Crystal record: In4Ge4Te3S (Pm)

In4Ge4Te3S was derived from GaGeTe (R-3m) by replacing 25% of the Te by S in an ordered pattern, then replacing Ga by In.

r2SCAN+D3(BJ): meta-GGA DFT (VASP), gave the structure
G0W0@r2SCAN: many-body GW (VASP), at the r2SCAN+D3(BJ) geometry

Computing times, on virtual CPUs of a shared AMD EPYC server
Method | k-points | One run
r2SCAN+D3(BJ) (VASP) | 6×4×2 | not given
r2SCAN+D3(BJ) (GPAW) | 6×4×2 | 4.1 min on 8 CPUs
r2SCAN+rVV10 (VASP) | 6×4×2 | not given
HLE17 (VASP) | 6×4×2 | not given
HSE12 (VASP) | 3×2×1 | not given
HSE06+D3(BJ) (VASP) | 3×2×1 | not given
G0W0@r2SCAN (VASP) | 4×3×2 | not given
evGW0@r2SCAN (VASP) | 4×2×2 | not given
One run is the wall time to compute the 12-atom cell from scratch, at fixed geometry with those k-points, plus any analysis of its bands, orbitals and charges, which differs between methods.

The G0W0@r2SCAN gap is rough, as its basis and k-mesh aren't fully converged. Spin-orbit coupling is left out of the properties listed below, though the crystal holds Te. The formation energy's elemental references include the S8 molecule.

data_In4Ge4Te3S
_symmetry_space_group_name_H-M 'Pm'
_symmetry_Int_Tables_number 6
_cell_length_a 7.123
_cell_length_b 4.127
_cell_length_c 12.409
_cell_angle_alpha 90
_cell_angle_beta 100.87
_cell_angle_gamma 90
loop_
_atom_site_label
_atom_site_fract_x
_atom_site_fract_y
_atom_site_fract_z
In1 0.7509 0 0.2538
In2 0.2533 0.5 0.2581
In3 0.241 0 0.7517
In4 0.7609 0.5 0.7492
Ge1 0.8222 0 0.4683
Ge2 0.3235 0.5 0.4727
Ge3 0.1763 0 0.5361
Ge4 0.6792 0.5 0.5345
S1 0.1124 0.5 0.8373
Te1 0.6234 0 0.8681
Te2 0.8816 0.5 0.1349
Te3 0.3755 0 0.1351

Property | Method and value
Band gap (eV) | r2SCAN+D3(BJ) gives 0.11, G0W0@r2SCAN gives 0.59
Formation energy (eV/atom) | r2SCAN+D3(BJ) gives −0.310
Volume per atom (Å³) | r2SCAN+D3(BJ) gives 29.85

The r2SCAN+D3(BJ) gap is so narrow that the bands may be crossed or inverted. The self-consistent evGW0@r2SCAN in the program VASP gives a band gap of 0.63 eV.

At 0 K, the machine-learned potential PET-OMat-S+D3(BJ) finds no imaginary vibration in a supercell of 24 atoms.